Relaxed structures: Ni5Sn

In Ni5Sn, every Ni atom was replaced by Si, Cu or Ge. Each began in the structure of Ni5Sn, and the atoms and the lattice relaxed within its symmetry.

Ni5Sn (Cmmm), relaxed in PBEsol (VASP):
{"group": "Cmmm", "cell": {"a": 3.659, "b": 10.6, "c": 3.63}, "sites": [["Ni", "2a", 0, 0, 0], ["Ni", "4i", 0, 0.3255, 0], ["Ni", "4j", 0, 0.1732, 0.5], ["Sn", "2c", 0, 0.5, 0.5]]}

Cu5Sn (Cmmm), relaxed in PBEsol (VASP):
{"group": "Cmmm", "cell": {"a": 3.827, "b": 10.701, "c": 3.81}, "sites": [["Cu", "2a", 0, 0, 0], ["Cu", "4i", 0, 0.3246, 0], ["Cu", "4j", 0, 0.1726, 0.5], ["Sn", "2c", 0, 0.5, 0.5]]}

Ge5Sn (Cmmm), unstable to distortion according to a learned potential, relaxed in PBEsol (VASP):
{"group": "Cmmm", "cell": {"a": 4.423, "b": 11.917, "c": 4.51}, "sites": [["Ge", "2a", 0, 0, 0], ["Ge", "4i", 0, 0.3254, 0], ["Ge", "4j", 0, 0.1756, 0.5], ["Sn", "2c", 0, 0.5, 0.5]]}

Cu5Sn (Cmmm), held on the lattice of Ni5Sn, relaxed in PBEsol (VASP):
{"group": "Cmmm", "cell": {"a": 3.659, "b": 10.6, "c": 3.63}, "sites": [["Cu", "2a", 0, 0, 0], ["Cu", "4i", 0, 0.3256, 0], ["Cu", "4j", 0, 0.1721, 0.5], ["Sn", "2c", 0, 0.5, 0.5]]}
